NaAsTe2 (R3m)

The starting structure is a calculated one from the Alexandria database (agm005114970).

Method
The geometry is from r2SCAN (VASP, 450 eV cutoff) under symmetry constraints. Single-point runs followed with the hybrid HSE06 (VASP).

Computing times, on virtual CPUs of a shared Intel Xeon server
Method | k-points | One run
r2SCAN (VASP) | 8×8×8 | 99 s on 1 CPU
TPSS (VASP) | 8×8×8 | 2 min on 1 CPU
DD-r2SCANH (VASP) | 4×4×4 | 3.3 min on 2 CPUs
HSE06 (VASP) | 4×4×4 | 2.2 min on 2 CPUs
One run is the wall time to compute the 4-atom cell from scratch, at fixed geometry with those k-points, plus any analysis of its bands, orbitals and charges, which differs between methods. One run of DD-r2SCANH (VASP) leaves out the run for its permittivity.

Spin-orbit coupling is left out of the gap, though the crystal holds Te. A mobility here is the drift mobility that phonons alone allow, with no impurities, defects or alloy disorder; a Hall mobility can be 0.6 to 2 times that. It is from the Boltzmann equation at the r2SCAN geometry, with bands fitted to a separate HSE06 run and spin–orbit coupling added. The phonons and couplings are PBEsol's, as the program for them takes no meta-GGA. The phonons are adjusted to match the speeds of sound and zone-centre vibrations of r2SCAN (VASP), and PBEsol's permittivity is lowered by a rule tuned to measured ones. In tests with r2SCAN the mobility was 0.7 to 1.2 times the highest measured one for the purest crystals (Si, Ge, GaAs and InP). Across 33 crystals this ratio was typically 1.3, as it was with PBEsol, and between 0.8 and 5 in four cases out of five. A change of under about 10% can be numerical. For electrons and holes, two kinds of valley lie so close in energy that HSE06's usual error could change the mobility greatly.

Structure
data_NaAsTe2
_symmetry_space_group_name_H-M 'R3m'
_symmetry_Int_Tables_number 160
_cell_length_a 4.181
_cell_length_b 4.181
_cell_length_c 23.011
_cell_angle_alpha 90
_cell_angle_beta 90
_cell_angle_gamma 120
loop_
_atom_site_label
_atom_site_fract_x
_atom_site_fract_y
_atom_site_fract_z
Na1 0 0 0.0001
As1 0 0 0.167
Te1 0 0 0.5711
Te2 0 0 0.7629

Stability
At 0 K, r2SCAN finds no imaginary vibration at the zone centre.

Properties
Band gap (eV): r2SCAN gives 0.83, HSE06 gives 1.01
Formation energy (eV/atom): r2SCAN gives −0.396
Volume per atom (Å³): r2SCAN gives 29.03
Electron mobility at 300 K (mean over directions), in cm²/(V s): r2SCAN gives 469

In r2SCAN the gap is indirect; the valence edge is mainly Te p; the conduction edge is mainly As p and Te s. All-electron LDA (VWN) in the program FLEUR disagrees on the band gap, giving 0.53 eV.